Relaxed structures: Mn2RuZnN

In Mn2RuZnN, one Zn atom in 8 was replaced by Mg, Co or In. All runs used one cell of 40 atoms, in which the atoms and the lattice relaxed.

Mn2RuZnN (P4/mmm), spin-polarized, relaxed in PBEsol:
{"group": "P4/mmm", "cell": {"a": 3.764, "c": 3.994}, "sites": [["Mn", "2e", 0, 0.5, 0.5], ["N", "1b", 0, 0, 0.5], ["Ru", "1a", 0, 0, 0], ["Zn", "1c", 0.5, 0.5, 0]]}

Mg substituting for Zn in Mn2RuZnN (P4/mmm), 1 in 8, spin-polarized, relaxed in PBEsol:
{"group": "I4/mmm", "cell": {"a": 7.541, "c": 15.998}, "sites": [["Mg", "2b", 0, 0, 0.5], ["Mn", "16n", 0, 0.2494, 0.1255], ["Mn", "16n", 0, 0.2535, 0.3739], ["N", "16m", 0.25, 0.25, 0.375], ["Ru", "8f", 0.25, 0.25, 0.25], ["Ru", "8h", 0.2467, 0.2467, 0], ["Zn", "2a", 0, 0, 0], ["Zn", "4c", 0, 0.5, 0], ["Zn", "4d", 0, 0.5, 0.25], ["Zn", "4e", 0, 0, 0.2506]]}

Mg substituting for Zn in Mn2RuZnN (P4/mmm), 1 in 8, spin-polarized, relaxed in r2SCAN:
{"group": "I-4m2", "cell": {"a": 7.798, "c": 16.218}, "sites": [["Mg", "2a", 0, 0, 0], ["Mn", "8i", 0, 0.2493, 0.3754], ["Mn", "8i", 0, 0.2495, 0.6246], ["Mn", "8i", 0, 0.2528, 0.1285], ["Mn", "8i", 0, 0.253, 0.8715], ["N", "16j", 0.2495, 0.2495, 0.8752], ["Ru", "8g", 0.2417, 0.2417, 0.5], ["Ru", "8h", 0.25, 0.25, 0.75], ["Zn", "2b", 0, 0, 0.5], ["Zn", "2c", 0, 0.5, 0.25], ["Zn", "2d", 0, 0.5, 0.75], ["Zn", "4e", 0, 0, 0.251], ["Zn", "4f", 0, 0.5, 0]]}

Co substituting for Zn in Mn2RuZnN (P4/mmm), 1 in 8, spin-polarized, relaxed in PBEsol:
{"group": "I-4m2", "cell": {"a": 7.535, "c": 15.891}, "sites": [["Co", "2a", 0, 0, 0], ["Mn", "8i", 0, 0.2413, 0.879], ["Mn", "8i", 0, 0.2462, 0.121], ["Mn", "8i", 0, 0.25, 0.3747], ["Mn", "8i", 0, 0.2508, 0.6251], ["N", "16j", 0.2499, 0.25, 0.8751], ["Ru", "8g", 0.2496, 0.2496, 0.5], ["Ru", "8h", 0.2497, 0.2503, 0.25], ["Zn", "2b", 0, 0, 0.5], ["Zn", "2c", 0, 0.5, 0.25], ["Zn", "2d", 0, 0.5, 0.75], ["Zn", "4e", 0, 0, 0.2492], ["Zn", "4f", 0, 0.5, 0.5006]]}

In substituting for Zn in Mn2RuZnN (P4/mmm), 1 in 8, spin-polarized, relaxed in PBEsol:
{"group": "I4/mmm", "cell": {"a": 7.55, "c": 16.026}, "sites": [["In", "2b", 0, 0, 0.5], ["Mn", "16n", 0, 0.2486, 0.1254], ["Mn", "16n", 0, 0.2557, 0.3734], ["N", "16m", 0.2496, 0.2496, 0.1253], ["Ru", "8f", 0.25, 0.25, 0.25], ["Ru", "8h", 0.2451, 0.2451, 0], ["Zn", "2a", 0, 0, 0], ["Zn", "4c", 0, 0.5, 0], ["Zn", "4d", 0, 0.5, 0.25], ["Zn", "4e", 0, 0, 0.2499]]}

In substituting for Zn in Mn2RuZnN (P4/mmm), 1 in 8, spin-polarized, relaxed in r2SCAN:
{"group": "I-4m2", "cell": {"a": 7.808, "c": 16.253}, "sites": [["In", "2a", 0, 0, 0], ["Mn", "8i", 0, 0.2487, 0.3756], ["Mn", "8i", 0, 0.2493, 0.6244], ["Mn", "8i", 0, 0.2538, 0.1289], ["Mn", "8i", 0, 0.2543, 0.8712], ["N", "16j", 0.2498, 0.2499, 0.625], ["Ru", "8g", 0.2418, 0.2418, 0.5], ["Ru", "8h", 0.25, 0.25, 0.75], ["Zn", "2b", 0, 0, 0.5], ["Zn", "2c", 0, 0.5, 0.25], ["Zn", "2d", 0, 0.5, 0.75], ["Zn", "4e", 0, 0, 0.252], ["Zn", "4f", 0, 0.5, 0.0001]]}
